Computed properties of Al5Ga3N4As4 (Cm)

Al5Ga3N4As4 was built from Ga2PAs (P21/m; itself made from GaP by substitution) by replacing 62.5% of the Ga by Al in an ordered pattern, then replacing P by N.

The geometry is from r2SCAN (our DFT code, 500 eV cutoff) under symmetry constraints. Values from the hybrid HSE06 (our DFT code) and PBEsol (our DFT code) follow a separate relaxation.

Computing times, on virtual CPUs of a shared AMD EPYC server
Method | k-points | One run
r2SCAN (our DFT code) | 5×5×5 | 2.2 min on 1 CPU
PBEsol (our DFT code) | 5×5×5 | 98 s on 1 CPU
r2SCAN+D4 (our DFT code) | 5×5×5 | 81 s on 1 CPU
TASK (VASP) | 5×5×5 | not given
HSE06 (our DFT code) | 5×5×5 | 1.7 min on 6 CPUs
One run is the wall time to compute the 16-atom cell from scratch, at fixed geometry with those k-points, plus any analysis of its bands, orbitals and charges, which differs between methods.

HSE06 tends to make a metal's bands too wide and its moments too large, so a GGA is often nearer to measurement. The density of states is a broadened average over interpolated bands, and can be 20% or more from the value at the Fermi level itself.

The crystal is monoclinic (Cm). Its primitive cell in POSCAR format:
Al5Ga3N4As4
1.0
-6.2245 3.4935 -0.0813
6.2245 3.4935 0.0813
1.9952 -3.4935 -6.0926
N Al Ga As
4 5 3 4
Direct
0.6172 0.3125 0.1804
0.1179 0.8132 0.1804
0.8789 0.1883 0.8172
0.3795 0.6871 0.8166
0.1275 0.3465 0.7226
0.6261 0.845 0.7226
0.6611 0.2916 0.7027
0.3751 0.1541 0.2792
0.8713 0.6525 0.2738
0.8506 0.2081 0.3103
0.3521 0.7096 0.3103
0.1444 0.792 0.6864
0.9028 0.704 0.8597
0.4057 0.2069 0.8597
0.5936 0.7939 0.1374
0.0961 0.2946 0.1407

Formation energy (eV/atom): r2SCAN gives −0.297, HSE06 gives −0.247, PBEsol gives −0.232
Volume per atom (Å³): r2SCAN gives 16.63, HSE06 gives 16.65, PBEsol gives 16.49
Bulk modulus (GPa): r2SCAN gives 103, PBEsol gives 96
Density of states within 0.4 eV of E_F (states/eV per atom): r2SCAN gives 0.11, HSE06 gives 0.06, PBEsol gives 0.20
Shear modulus (GPa): r2SCAN gives 46

It has no band gap in r2SCAN. It has none in HSE06 either.

At 0 K, PBEsol finds no imaginary vibration at the zone centre.